Tetragonal In2SeCl4 from first principles

This crystal was built from Tl2SeI4 (I4/mmm) by replacing Tl by In, then replacing I by Cl.

Structure relaxed by HSE06 in our DFT code. Also run on that structure: the hybrid DD-r2SCANH (our DFT code). Relaxed separately: r2SCAN (our DFT code) and the machine-learned potential PET-OMat-S.

Computing times, on virtual CPUs of a shared AMD EPYC server
Method | k-points | One run
HSE06 (our DFT code) | 4×4×4 | 42 s on 2 CPUs
r2SCAN (our DFT code) | 4×4×4 | 22 s on 1 CPU
DD-r2SCANH (our DFT code) | 2×2×2 | 36 s on 1 CPU
PET-OMat-S | n/a | under 1 s on 1 CPU
One run is the wall time to compute the 7-atom cell from scratch, at fixed geometry with those k-points, plus any analysis of its bands, orbitals and charges, which differs between methods. One run of DD-r2SCANH (our DFT code) leaves out the run for its permittivity.

DD-r2SCANH is a dielectric-dependent global hybrid on r2SCAN, whose share of exact exchange is 1/ε∞. By the cell's electronic permittivity in r2SCAN, 1/ε∞ is 24.7%.

Tetragonal, I4/mmm (No. 139), with a = 7.311 Å, c = 8.537 Å
Se 2a (0, 0, 0)
Cl 8h (0.236, 0.236, 0)
In 4d (0, 1/2, 1/4)

In has 8 Cl at 3.35 Å; Se has 4 Cl at 2.45 Å.

Property | HSE06 | r2SCAN | PET-OMat-S | DD-r2SCANH
Band gap (eV) | 2.58 | 1.58 | n/a | 3.41
Formation energy (eV/atom) | −0.577 | −0.662 | −0.739 | n/a
Volume per atom (Å³) | 32.59 | 31.06 | 32.62 | n/a
Harmonic-mean hole mass (m_e) | n/a | 0.49 | n/a | n/a
Highest TO phonon at Γ (cm⁻¹) | 266 | 257 | 250 | n/a

In HSE06 the gap is indirect. LDA in the program VASP disagrees on the volume per atom, giving 27.32 Å³. HLE17 in the program VASP has no result, as it failed a test of convergence.

At 0 K, HSE06 finds no imaginary vibration at the zone centre, though r2SCAN finds a vibration that is very soft or unstable.